Relaxed structures: LaNiIn

In LaNiIn, one In atom in 9 was replaced by Mg, Zn or Cd. All runs used one cell of 27 atoms, in which the atoms and the lattice relaxed.

LaNiIn (P31m), relaxed in r2SCAN:
{"group": "P31m", "cell": {"a": 7.601, "c": 4.02}, "sites": [["In", "3c", 0, 0.7595, 0.5001], ["La", "3c", 0, 0.4182, 0.9998], ["Ni", "1a", 0, 0, 0.0002], ["Ni", "2b", "1/3", "2/3", 0.5]]}

LaNiIn (P31m), relaxed in PBEsol:
{"group": "P31m", "cell": {"a": 7.468, "c": 4.01}, "sites": [["In", "3c", 0, 0.7573, 0.5001], ["La", "3c", 0, 0.417, 0.9999], ["Ni", "1a", 0, 0, 0.0001], ["Ni", "2b", "1/3", "2/3", 0.5]]}

LaNiIn (P31m), relaxed in HSE06:
{"group": "P31m", "cell": {"a": 7.625, "c": 4.005}, "sites": [["In", "3c", 0, 0.2406, 0.4998], ["La", "3c", 0, 0.5821, 0.0004], ["Ni", "1a", 0, 0, 0.9996], ["Ni", "2b", "1/3", "2/3", 0.4999]]}

Mg substituting for In in LaNiIn (P31m), 1 in 9, relaxed in r2SCAN:
27
Lattice="-7.5826 0 -4.0307 3.7924 6.5757 -4.0329 3.7924 -6.5757 -4.0329" pbc="T T T"
In 0.896 -1.585 -10.065
In -1.829 0 -10.126
In 0.896 1.585 -10.065
La -1.592 -2.739 -8.062
Ni -0.037 0 -8.066
La 3.164 0 -8.081
La -1.592 2.739 -8.062
Ni 3.793 -2.189 -6.055
In 0.921 -1.573 -6.074
In 0.921 1.573 -6.074
Ni 3.793 2.189 -6.055
Ni -0.024 -4.362 -6.048
Ni -3.815 -2.204 -6.044
In -1.825 0 -6.003
Ni -3.815 2.204 -6.044
Ni -0.024 4.362 -6.048
La 2.205 -3.802 -4.024
La -1.572 -2.752 -4.044
Ni -7.556 0 -4.016
La -4.42 0 -4.019
Ni 0.047 0 -4.044
La 3.185 0 -4.028
La -1.572 2.752 -4.044
La 2.205 3.802 -4.024
In 0.908 -1.568 -2.005
Mg -1.72 0 -2.013
In 0.908 1.568 -2.005

Mg substituting for In in LaNiIn (P31m), 1 in 9, relaxed in PBEsol:
27
Lattice="-7.4519 0 -4.0197 3.7269 6.4587 -4.0214 3.7269 -6.4587 -4.0214" pbc="T T T"
In -1.814 0 -10.092
In 0.887 -1.571 -10.035
In 0.887 1.571 -10.035
La 3.101 0 -8.059
La -1.562 -2.686 -8.038
Ni -0.036 0 -8.042
La -1.562 2.686 -8.038
In 0.913 -1.56 -6.058
In 0.913 1.56 -6.058
Ni -0.02 -4.286 -6.03
Ni -3.744 -2.162 -6.026
Ni 3.728 -2.154 -6.039
In -1.812 0 -5.992
Ni -3.744 2.162 -6.026
Ni 3.728 2.154 -6.039
Ni -0.02 4.286 -6.03
La 2.171 -3.743 -4.014
La -1.54 -2.693 -4.032
Ni -7.423 0 -4.006
La -4.354 0 -4.005
Ni 0.046 0 -4.033
La 3.12 0 -4.019
La -1.54 2.693 -4.032
La 2.171 3.743 -4.014
In 0.9 -1.553 -2.001
Mg -1.723 0 -2.007
In 0.9 1.553 -2.001

Mg substituting for In in LaNiIn (P31m), 1 in 9, relaxed in HSE06:
27
Lattice="-7.6166 0 -4.0112 3.8103 6.5979 -4.0149 3.8103 -6.5979 -4.0149" pbc="T T T"
In -1.839 0 -10.082
In 0.902 -1.582 -10.025
In 0.902 1.582 -10.025
La -1.587 -2.742 -8.02
Ni -0.037 0 -8.022
La 3.168 0 -8.028
La -1.587 2.742 -8.02
Ni -0.054 -4.353 -6.023
Ni -3.826 -2.217 -6.013
Ni 3.812 -2.198 -6.026
In 0.93 -1.581 -6.039
In -1.831 0 -5.965
In 0.93 1.581 -6.039
Ni -3.826 2.217 -6.013
Ni 3.812 2.198 -6.026
Ni -0.054 4.353 -6.023
La 2.227 -3.814 -4.002
La -1.571 -2.776 -4.036
Ni -7.609 0 -4.014
La -4.451 0 -4.019
Ni 0.041 0 -4.013
La 3.205 0 -4.004
La -1.571 2.776 -4.036
La 2.227 3.814 -4.002
In 0.922 -1.582 -1.997
Mg -1.722 0 -2.011
In 0.922 1.582 -1.997

Zn substituting for In in LaNiIn (P31m), 1 in 9, relaxed in r2SCAN:
27
Lattice="-7.5492 0 -4.0138 3.7749 6.5596 -4.0144 3.7749 -6.5596 -4.0144" pbc="T T T"
In 0.9 -1.58 -10.036
In -1.818 0 -10.037
In 0.9 1.58 -10.036
La 3.209 0 -8.085
La -1.579 -2.742 -8.028
Ni -0.002 0 -8.039
La -1.579 2.742 -8.028
Ni -0.051 -4.327 -6.021
Ni -3.779 -2.191 -6.022
Ni 3.774 -2.184 -6.024
In 0.925 -1.556 -6.033
In -1.806 0 -6.021
In 0.925 1.556 -6.033
Ni -3.779 2.191 -6.022
Ni 3.774 2.184 -6.024
Ni -0.051 4.327 -6.021
La 2.172 -3.85 -4.043
La -1.578 -2.7 -3.986
La -4.324 0 -3.965
Ni -0.054 0 -3.968
La 3.157 0 -4.004
La -1.578 2.7 -3.986
La 2.172 3.85 -4.043
In 0.922 -1.564 -1.994
Zn -1.704 0 -2.004
In 0.922 1.564 -1.994
Ni -0.058 0 -0.034

Zn substituting for In in LaNiIn (P31m), 1 in 9, relaxed in PBEsol:
27
Lattice="-7.4202 0 -4.0037 3.7102 6.4403 -4.0039 3.7102 -6.4403 -4.0039" pbc="T T T"
In 0.893 -1.566 -10.007
In -1.804 0 -10.005
In 0.893 1.566 -10.007
La 3.144 0 -8.061
La -1.548 -2.689 -8.009
Ni 0.001 0 -8.016
Ni 7.367 0 -8.035
La -1.548 2.689 -8.009
Ni -0.017 -4.279 -6.005
Ni -3.712 -2.152 -6.01
Ni 3.71 -2.148 -6.006
In 0.913 -1.545 -6.017
In -1.796 0 -6.012
In 0.913 1.545 -6.017
Ni 3.71 2.148 -6.006
Ni -3.712 2.152 -6.01
Ni -0.017 4.279 -6.005
La 2.139 -3.79 -4.03
La -1.549 -2.641 -3.976
La -4.264 0 -3.955
Ni -0.056 0 -3.966
La 3.091 0 -3.997
La -1.549 2.641 -3.976
La 2.139 3.79 -4.03
In 0.905 -1.545 -1.992
Zn -1.734 0 -1.998
In 0.905 1.545 -1.992

Zn substituting for In in LaNiIn (P31m), 1 in 9, relaxed in HSE06:
27
Lattice="-7.5851 0 -4.0014 3.7934 6.5763 -4.0031 3.7934 -6.5763 -4.0031" pbc="T T T"
In 0.908 -1.576 -10.007
In -1.828 0 -10.011
In 0.908 1.576 -10.007
La -1.578 -2.747 -8.002
Ni -0.008 0 -8.01
La 3.208 0 -8.037
La -1.578 2.747 -8.002
Ni -0.066 -4.319 -6.002
Ni -3.794 -2.201 -6.004
Ni 3.795 -2.191 -6.007
In 0.932 -1.565 -6.013
In -1.816 0 -5.998
In 0.932 1.565 -6.013
Ni -3.794 2.201 -6.004
Ni 3.795 2.191 -6.007
Ni -0.066 4.319 -6.002
La 2.193 -3.857 -4.024
La -1.577 -2.714 -3.987
La -4.365 0 -3.978
Ni -0.048 0 -3.961
La 3.176 0 -3.992
La -1.577 2.714 -3.987
La 2.193 3.857 -4.024
In 0.929 -1.572 -1.991
Zn -1.721 0 -2.001
In 0.929 1.572 -1.991
Ni -0.06 0 -0.033

Cd substituting for In in LaNiIn (P31m), 1 in 9, relaxed in r2SCAN:
27
Lattice="-7.5915 0 -4.032 3.7963 6.5613 -4.0331 3.7963 -6.5613 -4.0331" pbc="T T T"
In 0.902 -1.58 -10.068
In -1.822 0 -10.108
In 0.902 1.58 -10.068
La -1.589 -2.736 -8.059
Ni -0.018 0 -8.061
La 3.167 0 -8.07
La -1.589 2.736 -8.059
Ni 3.802 -2.188 -6.059
In 0.921 -1.575 -6.061
In 0.921 1.575 -6.061
Ni 3.802 2.188 -6.059
Ni -0.062 -4.324 -6.043
Ni -3.798 -2.195 -6.047
In -1.822 0 -6.021
Ni -3.798 2.195 -6.047
Ni -0.062 4.324 -6.043
La 2.21 -3.819 -4.038
La -1.577 -2.735 -4.034
Ni -7.547 0 -4.027
La -4.424 0 -4.028
Ni 0.053 0 -4.04
La 3.193 0 -4.034
La -1.577 2.735 -4.034
La 2.21 3.819 -4.038
In 0.918 -1.571 -2.016
Cd -1.813 0 -2.018
In 0.918 1.571 -2.016

Cd substituting for In in LaNiIn (P31m), 1 in 9, relaxed in PBEsol:
27
Lattice="-7.4639 0 -4.0149 3.7322 6.4518 -4.0154 3.7322 -6.4518 -4.0154" pbc="T T T"
In -1.809 0 -10.057
In 0.894 -1.57 -10.023
In 0.894 1.57 -10.023
La -1.56 -2.687 -8.025
Ni -0.016 0 -8.027
La 3.109 0 -8.039
La -1.56 2.687 -8.025
Ni -0.046 -4.264 -6.018
Ni -3.734 -2.156 -6.021
Ni 3.737 -2.153 -6.032
In 0.914 -1.564 -6.037
In -1.81 0 -6.003
In 0.914 1.564 -6.037
Ni -3.734 2.156 -6.021
Ni 3.737 2.153 -6.032
Ni -0.046 4.264 -6.018
La 2.175 -3.764 -4.021
La -1.548 -2.677 -4.015
Ni -7.423 0 -4.006
La -4.356 0 -4.006
Ni 0.047 0 -4.026
La 3.125 0 -4.017
La -1.548 2.677 -4.015
La 2.175 3.764 -4.021
In 0.907 -1.558 -2.007
Cd -1.802 0 -2.008
In 0.907 1.558 -2.007

Cd substituting for In in LaNiIn (P31m), 1 in 9, relaxed in HSE06:
27
Lattice="-7.6254 0 -4.0148 3.8139 6.5834 -4.017 3.8139 -6.5834 -4.017" pbc="T T T"
In -1.831 0 -10.064
In 0.907 -1.578 -10.026
In 0.907 1.578 -10.026
La -1.587 -2.744 -8.021
Ni -0.021 0 -8.018
La 3.175 0 -8.022
La -1.587 2.744 -8.021
Ni -0.08 -4.329 -6.02
Ni -3.813 -2.208 -6.02
Ni 3.821 -2.194 -6.032
In 0.932 -1.587 -6.034
In -1.833 0 -5.99
In 0.932 1.587 -6.034
Ni -3.813 2.208 -6.02
Ni 3.821 2.194 -6.032
Ni -0.08 4.329 -6.02
La 2.231 -3.833 -4.015
La -1.576 -2.756 -4.033
Ni -7.59 0 -4.013
La -4.46 0 -4.026
Ni 0.054 0 -4.028
La 3.21 0 -4.016
La -1.576 2.756 -4.033
La 2.231 3.833 -4.015
In 0.923 -1.58 -2.012
Cd -1.817 0 -2.02
In 0.923 1.58 -2.012
